Crystal record: NiAg3In8 (P422)

NiAg3In8 was modelled from AgIn2 (I4/mcm) by replacing 25% of the Ag by Ni in an ordered pattern.

The geometry is from PBE (420 eV cutoff) under symmetry constraints. Values from the machine-learned potential SevenNet-0 and r2SCAN follow a separate relaxation.

Computing times, on virtual CPUs of a shared Intel Xeon (Granite Rapids) server
Method | k-points | Work | Runs | Total CPU time
PBE | 6×5×5 | 5 cells of 12 atoms, relaxed | 35 | 33 min
r2SCAN | 6×5×5 | 5 cells of 12 atoms, relaxed | 31 | 34 min
SevenNet-0 | n/a | 5 cells of 12 atoms, relaxed, some with phonons and elastic constants | 69 | 0.3 min
This crystal was computed as one of a series. A total includes any relaxation, mostly from another method's geometry, and further runs for band edges, spin states, other properties or references, whose cells and meshes can differ.

The properties listed below are for a state with no moment on Ni. The density of states is a broadened average over interpolated bands, and can be 20% or more from the value at the Fermi level itself.

data_NiAg3In8
_symmetry_space_group_name_H-M 'P422'
_symmetry_Int_Tables_number 89
_cell_length_a 6.861
_cell_length_b 6.861
_cell_length_c 5.665
_cell_angle_alpha 90
_cell_angle_beta 90
_cell_angle_gamma 90
loop_
_atom_site_label
_atom_site_fract_x
_atom_site_fract_y
_atom_site_fract_z
Ni1 0 0 0
Ag1 0.5 0.5 0.5
Ag2 0 0 0.5
Ag3 0.5 0.5 0
In1 0.148 0.3327 0.2376

Method | Formation energy (eV/atom) | Volume per atom (Å³) | Bulk modulus (GPa) | Density of states within 0.4 eV of E_F (states/eV per atom)
PBE | −0.043 | 22.22 | n/a | 0.42
SevenNet-0 | −0.054 | 22.30 | 52 | n/a
r2SCAN | −0.053 | 21.37 | n/a | 0.37

It has no band gap in PBE.

At 0 K, SevenNet-0 finds no imaginary vibration at the zone centre. Its PBE energy of mixing from AgIn2 and NiIn2 in the I4/mcm structure is +16 meV/atom.